Relaxed structures: Sc3GaAl2N6

A uniaxial stress strained Sc3GaAl2N6 along [001]. Positive strain is tensile. Indices refer to the conventional cell of the ordered crystal (Cm). The atoms and the rest of the lattice relaxed, so that the only stress is the imposed one.

Sc3GaAl2N6 (Cm), relaxed in SCAN (VASP):
{"group": "Cm", "cell": {"a": 11.381, "b": 3.354, "c": 7.685, "beta": 96.47}, "sites": [["Al", "2a", 0.2966, 0.5, 0.5726], ["Al", "2a", 0.4342, 0, 0.8804], ["Ga", "2a", 0.0667, 0, 0.6162], ["N", "2a", 0.0067, 0.5, 0.1179], ["N", "2a", 0.0641, 0.5, 0.7434], ["N", "2a", 0.2169, 0, 0.4943], ["N", "2a", 0.2298, 0, 0.0958], ["N", "2a", 0.3551, 0.5, 0.8105], ["N", "2a", 0.4311, 0.5, 0.4322], ["Sc", "2a", 0.0879, 0, 0.24], ["Sc", "2a", 0.2026, 0.5, 0.9479], ["Sc", "2a", 0.3683, 0, 0.2888]]}

Sc3GaAl2N6 (Cm), -1.6% uniaxial strain along [001], relaxed in r2SCAN (VASP):
{"group": "Cm", "cell": {"a": 11.399, "b": 3.381, "c": 7.574, "beta": 96.25}, "sites": [["Al", "2a", 0.2957, 0.5, 0.5723], ["Al", "2a", 0.4336, 0, 0.8805], ["Ga", "2a", 0.0658, 0, 0.6167], ["N", "2a", 0.0087, 0.5, 0.1186], ["N", "2a", 0.0637, 0.5, 0.7421], ["N", "2a", 0.217, 0, 0.4949], ["N", "2a", 0.2304, 0, 0.0946], ["N", "2a", 0.3558, 0.5, 0.8118], ["N", "2a", 0.4304, 0.5, 0.4311], ["Sc", "2a", 0.0882, 0, 0.2405], ["Sc", "2a", 0.2019, 0.5, 0.9484], ["Sc", "2a", 0.3688, 0, 0.2886]]}

Sc3GaAl2N6 (Cm), -1.6% uniaxial strain along [001], relaxed in PBEsol (VASP):
{"group": "Cm", "cell": {"a": 11.286, "b": 3.381, "c": 7.534, "beta": 95.53}, "sites": [["Al", "2a", 0.2946, 0.5, 0.5723], ["Al", "2a", 0.4313, 0, 0.8827], ["Ga", "2a", 0.065, 0, 0.617], ["N", "2a", 0.0116, 0.5, 0.1193], ["N", "2a", 0.064, 0.5, 0.7412], ["N", "2a", 0.2173, 0, 0.4923], ["N", "2a", 0.2323, 0, 0.0933], ["N", "2a", 0.3549, 0.5, 0.8124], ["N", "2a", 0.4316, 0.5, 0.4285], ["Sc", "2a", 0.0888, 0, 0.2422], ["Sc", "2a", 0.1995, 0.5, 0.9501], ["Sc", "2a", 0.369, 0, 0.2887]]}

Sc3GaAl2N6 (Cm), -1.6% uniaxial strain along [001], relaxed in SCAN (VASP):
{"group": "Cm", "cell": {"a": 11.371, "b": 3.378, "c": 7.562, "beta": 96.1}, "sites": [["Al", "2a", 0.2961, 0.5, 0.5725], ["Al", "2a", 0.4331, 0, 0.8807], ["Ga", "2a", 0.066, 0, 0.6166], ["N", "2a", 0.009, 0.5, 0.1181], ["N", "2a", 0.0635, 0.5, 0.7417], ["N", "2a", 0.2176, 0, 0.4948], ["N", "2a", 0.2304, 0, 0.0946], ["N", "2a", 0.3556, 0.5, 0.812], ["N", "2a", 0.431, 0.5, 0.4306], ["Sc", "2a", 0.088, 0, 0.2413], ["Sc", "2a", 0.2011, 0.5, 0.9489], ["Sc", "2a", 0.3687, 0, 0.2881]]}

Sc3GaAl2N6 (Cm), -0.8% uniaxial strain along [001], relaxed in r2SCAN (VASP):
{"group": "Cm", "cell": {"a": 11.396, "b": 3.369, "c": 7.636, "beta": 96.36}, "sites": [["Al", "2a", 0.2961, 0.5, 0.5724], ["Al", "2a", 0.434, 0, 0.8804], ["Ga", "2a", 0.0662, 0, 0.6163], ["N", "2a", 0.0077, 0.5, 0.1183], ["N", "2a", 0.064, 0.5, 0.7428], ["N", "2a", 0.2169, 0, 0.4945], ["N", "2a", 0.2301, 0, 0.0953], ["N", "2a", 0.3555, 0.5, 0.8111], ["N", "2a", 0.4307, 0.5, 0.4316], ["Sc", "2a", 0.0881, 0, 0.2402], ["Sc", "2a", 0.2023, 0.5, 0.9483], ["Sc", "2a", 0.3685, 0, 0.2887]]}

Sc3GaAl2N6 (Cm), -0.8% uniaxial strain along [001], relaxed in PBEsol (VASP):
{"group": "Cm", "cell": {"a": 11.286, "b": 3.368, "c": 7.595, "beta": 95.64}, "sites": [["Al", "2a", 0.2951, 0.5, 0.5725], ["Al", "2a", 0.4317, 0, 0.8826], ["Ga", "2a", 0.0655, 0, 0.6165], ["N", "2a", 0.0106, 0.5, 0.1189], ["N", "2a", 0.0642, 0.5, 0.7419], ["N", "2a", 0.2173, 0, 0.4919], ["N", "2a", 0.2319, 0, 0.0942], ["N", "2a", 0.3545, 0.5, 0.8118], ["N", "2a", 0.432, 0.5, 0.429], ["Sc", "2a", 0.0887, 0, 0.242], ["Sc", "2a", 0.1998, 0.5, 0.9501], ["Sc", "2a", 0.3687, 0, 0.2888]]}

Sc3GaAl2N6 (Cm), -0.8% uniaxial strain along [001], relaxed in SCAN (VASP):
{"group": "Cm", "cell": {"a": 11.383, "b": 3.365, "c": 7.624, "beta": 96.36}, "sites": [["Al", "2a", 0.2963, 0.5, 0.5725], ["Al", "2a", 0.4339, 0, 0.8805], ["Ga", "2a", 0.0664, 0, 0.6165], ["N", "2a", 0.0076, 0.5, 0.1182], ["N", "2a", 0.0638, 0.5, 0.7427], ["N", "2a", 0.2171, 0, 0.4946], ["N", "2a", 0.23, 0, 0.0952], ["N", "2a", 0.3555, 0.5, 0.8112], ["N", "2a", 0.4309, 0.5, 0.4316], ["Sc", "2a", 0.0879, 0, 0.2405], ["Sc", "2a", 0.2022, 0.5, 0.9481], ["Sc", "2a", 0.3685, 0, 0.2885]]}

Sc3GaAl2N6 (Cm), +0.8% uniaxial strain along [001], relaxed in r2SCAN (VASP):
{"group": "Cm", "cell": {"a": 11.394, "b": 3.346, "c": 7.759, "beta": 96.65}, "sites": [["Al", "2a", 0.2967, 0.5, 0.5727], ["Al", "2a", 0.435, 0, 0.88], ["Ga", "2a", 0.067, 0, 0.6155], ["N", "2a", 0.0055, 0.5, 0.1178], ["N", "2a", 0.0648, 0.5, 0.7442], ["N", "2a", 0.2166, 0, 0.494], ["N", "2a", 0.2293, 0, 0.0966], ["N", "2a", 0.355, 0.5, 0.8098], ["N", "2a", 0.431, 0.5, 0.4328], ["Sc", "2a", 0.0878, 0, 0.2393], ["Sc", "2a", 0.2034, 0.5, 0.9481], ["Sc", "2a", 0.3679, 0, 0.2892]]}

Sc3GaAl2N6 (Cm), +0.8% uniaxial strain along [001], relaxed in PBEsol (VASP):
{"group": "Cm", "cell": {"a": 11.286, "b": 3.344, "c": 7.718, "beta": 95.91}, "sites": [["Al", "2a", 0.2961, 0.5, 0.5728], ["Al", "2a", 0.4326, 0, 0.8821], ["Ga", "2a", 0.0665, 0, 0.6156], ["N", "2a", 0.0085, 0.5, 0.1183], ["N", "2a", 0.0648, 0.5, 0.7432], ["N", "2a", 0.2171, 0, 0.4913], ["N", "2a", 0.2311, 0, 0.0958], ["N", "2a", 0.3537, 0.5, 0.8107], ["N", "2a", 0.4325, 0.5, 0.43], ["Sc", "2a", 0.0884, 0, 0.2412], ["Sc", "2a", 0.2006, 0.5, 0.9499], ["Sc", "2a", 0.3681, 0, 0.2891]]}

Sc3GaAl2N6 (Cm), +0.8% uniaxial strain along [001], relaxed in SCAN (VASP):
{"group": "Cm", "cell": {"a": 11.377, "b": 3.343, "c": 7.747, "beta": 96.58}, "sites": [["Al", "2a", 0.2968, 0.5, 0.5728], ["Al", "2a", 0.4346, 0, 0.8802], ["Ga", "2a", 0.067, 0, 0.6157], ["N", "2a", 0.0058, 0.5, 0.1176], ["N", "2a", 0.0645, 0.5, 0.7441], ["N", "2a", 0.2167, 0, 0.494], ["N", "2a", 0.2295, 0, 0.0964], ["N", "2a", 0.3548, 0.5, 0.8099], ["N", "2a", 0.4313, 0.5, 0.4327], ["Sc", "2a", 0.0878, 0, 0.2396], ["Sc", "2a", 0.2031, 0.5, 0.9479], ["Sc", "2a", 0.3681, 0, 0.2891]]}

Sc3GaAl2N6 (Cm), +1.6% uniaxial strain along [001], relaxed in r2SCAN (VASP):
{"group": "Cm", "cell": {"a": 11.393, "b": 3.336, "c": 7.821, "beta": 96.83}, "sites": [["Al", "2a", 0.297, 0.5, 0.5728], ["Al", "2a", 0.4355, 0, 0.8797], ["Ga", "2a", 0.0674, 0, 0.6152], ["N", "2a", 0.0043, 0.5, 0.1176], ["N", "2a", 0.0652, 0.5, 0.7449], ["N", "2a", 0.2165, 0, 0.4938], ["N", "2a", 0.2289, 0, 0.0972], ["N", "2a", 0.3548, 0.5, 0.8092], ["N", "2a", 0.4311, 0.5, 0.4333], ["Sc", "2a", 0.0876, 0, 0.2387], ["Sc", "2a", 0.2041, 0.5, 0.9481], ["Sc", "2a", 0.3677, 0, 0.2896]]}

Sc3GaAl2N6 (Cm), +1.6% uniaxial strain along [001], relaxed in PBEsol (VASP):
{"group": "Cm", "cell": {"a": 11.286, "b": 3.334, "c": 7.779, "beta": 96.08}, "sites": [["Al", "2a", 0.2965, 0.5, 0.5729], ["Al", "2a", 0.4331, 0, 0.8818], ["Ga", "2a", 0.067, 0, 0.6153], ["N", "2a", 0.0073, 0.5, 0.1181], ["N", "2a", 0.0651, 0.5, 0.7438], ["N", "2a", 0.217, 0, 0.4911], ["N", "2a", 0.2306, 0, 0.0965], ["N", "2a", 0.3534, 0.5, 0.8101], ["N", "2a", 0.4327, 0.5, 0.4306], ["Sc", "2a", 0.0882, 0, 0.2407], ["Sc", "2a", 0.2012, 0.5, 0.9498], ["Sc", "2a", 0.3678, 0, 0.2893]]}

Sc3GaAl2N6 (Cm), +1.6% uniaxial strain along [001], relaxed in SCAN (VASP):
{"group": "Cm", "cell": {"a": 11.38, "b": 3.332, "c": 7.808, "beta": 96.83}, "sites": [["Al", "2a", 0.2968, 0.5, 0.5728], ["Al", "2a", 0.4354, 0, 0.8799], ["Ga", "2a", 0.0671, 0, 0.6154], ["N", "2a", 0.0044, 0.5, 0.1176], ["N", "2a", 0.0651, 0.5, 0.745], ["N", "2a", 0.2163, 0, 0.4937], ["N", "2a", 0.229, 0, 0.097], ["N", "2a", 0.3548, 0.5, 0.8092], ["N", "2a", 0.4311, 0.5, 0.4335], ["Sc", "2a", 0.0877, 0, 0.2388], ["Sc", "2a", 0.2043, 0.5, 0.9478], ["Sc", "2a", 0.3679, 0, 0.2894]]}

Sc3GaAl2N6 (Cm), +1.6% uniaxial strain along [001], other dimensions held, relaxed in r2SCAN (VASP):
{"group": "Cm", "cell": {"a": 11.397, "b": 3.357, "c": 7.82, "beta": 96.57}, "sites": [["Al", "2a", 0.2969, 0.5, 0.573], ["Al", "2a", 0.4352, 0, 0.8798], ["Ga", "2a", 0.0672, 0, 0.6154], ["N", "2a", 0.005, 0.5, 0.1174], ["N", "2a", 0.0652, 0.5, 0.7444], ["N", "2a", 0.2168, 0, 0.4939], ["N", "2a", 0.2292, 0, 0.0969], ["N", "2a", 0.3549, 0.5, 0.8094], ["N", "2a", 0.4312, 0.5, 0.4327], ["Sc", "2a", 0.0873, 0, 0.2384], ["Sc", "2a", 0.2037, 0.5, 0.9486], ["Sc", "2a", 0.3675, 0, 0.29]]}

Sc3GaAl2N6 (Cm), +1.6% uniaxial strain along [001], other dimensions held, relaxed in PBEsol (VASP):
{"group": "Cm", "cell": {"a": 11.288, "b": 3.356, "c": 7.779, "beta": 95.85}, "sites": [["Al", "2a", 0.2962, 0.5, 0.573], ["Al", "2a", 0.4329, 0, 0.8819], ["Ga", "2a", 0.0667, 0, 0.6155], ["N", "2a", 0.0079, 0.5, 0.1181], ["N", "2a", 0.0653, 0.5, 0.7434], ["N", "2a", 0.2173, 0, 0.4913], ["N", "2a", 0.231, 0, 0.096], ["N", "2a", 0.3536, 0.5, 0.8102], ["N", "2a", 0.4326, 0.5, 0.43], ["Sc", "2a", 0.0879, 0, 0.2404], ["Sc", "2a", 0.2009, 0.5, 0.9504], ["Sc", "2a", 0.3677, 0, 0.2898]]}

Sc3GaAl2N6 (Cm), +1.6% uniaxial strain along [001], other dimensions held, relaxed in SCAN (VASP):
{"group": "Cm", "cell": {"a": 11.383, "b": 3.353, "c": 7.808, "beta": 96.56}, "sites": [["Al", "2a", 0.2969, 0.5, 0.5731], ["Al", "2a", 0.4349, 0, 0.88], ["Ga", "2a", 0.067, 0, 0.6154], ["N", "2a", 0.0053, 0.5, 0.1174], ["N", "2a", 0.0649, 0.5, 0.7444], ["N", "2a", 0.2168, 0, 0.494], ["N", "2a", 0.2295, 0, 0.0967], ["N", "2a", 0.3547, 0.5, 0.8096], ["N", "2a", 0.4312, 0.5, 0.4327], ["Sc", "2a", 0.0876, 0, 0.2387], ["Sc", "2a", 0.2034, 0.5, 0.9485], ["Sc", "2a", 0.3679, 0, 0.2895]]}
